Computed properties of LiCuIn2Te4 (I-42m)

This crystal was modelled from AgCuIn2Te4 (I-42m) by replacing Ag by Li.

Our DFT code relaxed the cell in r2SCAN, with our DFT code's soft PAW datasets, plane waves to 500 eV, Gaussian smearing of 0.02 eV. A copy was also relaxed with the hybrid HSE06 (VASP) and PBEsol (our DFT code).

Computing times, on virtual CPUs of a shared AMD EPYC server
Method | k-points | One run
r2SCAN (our DFT code) | 6×6×6 | 80 s on 1 CPU
PBEsol (our DFT code) | 6×6×6 | 50 s on 1 CPU
r2SCAN+D3(BJ)-ATM (our DFT code) | 6×6×6 | 50 s on 1 CPU
TM (VASP) | 6×6×6 | not given
B3LYP (our DFT code) | 3×3×3 | 48 s on 2 CPUs
HSE06 (VASP) | 3×3×3 | not given
One run is the wall time to compute the 8-atom cell from scratch, at fixed geometry with those k-points, plus any analysis of its bands, orbitals and charges, which differs between methods. Semilocal runs correct the energies, forces and stresses of B3LYP (our DFT code) and HSE06 (VASP) for a coarse k-mesh, and a single run's time leaves them out.

Spin-orbit coupling is left out of the properties listed below, though the crystal holds Te. The HSE06 k-mesh is coarse, which can put its gap about 0.1 eV off.

The crystal is tetragonal (I-42m). Its primitive cell in extended XYZ format, in Å:
8
Lattice="-3.169 3.169 6.2995 3.169 -3.169 6.2995 3.169 3.169 -6.2995" pbc="T T T"
Cu 0 0 6.3
Li 0 0 0
In 3.169 0 3.15
In 0 3.169 3.15
Te 1.522 -1.522 4.867
Te 1.647 1.647 1.432
Te -1.522 1.522 4.867
Te 1.522 1.522 7.732

Li has 4 Te at 2.73 Å; In has 4 Te at 2.82 Å; Cu has 4 Te at 2.59 Å.

Band gap (eV): r2SCAN gives 0.67, HSE06 gives 1.19, PBEsol gives 0.33
Formation energy (eV/atom): r2SCAN gives −0.567, HSE06 gives −0.592, PBEsol gives −0.393
Volume per atom (Å³): r2SCAN gives 31.63, HSE06 gives 31.62, PBEsol gives 30.79
Bulk modulus (GPa): PBEsol gives 37
Harmonic-mean electron mass (m_e): r2SCAN gives 0.106, HSE06 gives 0.123, PBEsol gives 0.061
Harmonic-mean hole mass (m_e): r2SCAN gives 0.28, HSE06 gives 0.29, PBEsol gives 0.16

In r2SCAN the gap is direct; the valence edge is mainly Te p and Cu d; the conduction edge is mainly In s and Te p.

At 0 K, r2SCAN finds no imaginary vibration at the zone centre.